Relaxed structures: BaSrIrO4

In BaSrIrO4, every Sr atom was replaced by Mg, Ca or Pb. Each began in the structure of BaSrIrO4, and the atoms and the lattice relaxed within its symmetry.

BaCaIrO4 (I4mm), held on the lattice of BaSrIrO4, spin-polarized, relaxed in PBEsol (VASP):
{"group": "I4mm", "cell": {"a": 3.945, "c": 12.892}, "sites": [["Ba", "2a", 0, 0, 0.6526], ["Ca", "2a", 0, 0, 0.3615], ["Ir", "2a", 0, 0, 0.0029], ["O", "2a", 0, 0, 0.1673], ["O", "2a", 0, 0, 0.8448], ["O", "4b", 0, 0.5, 0.4854]]}
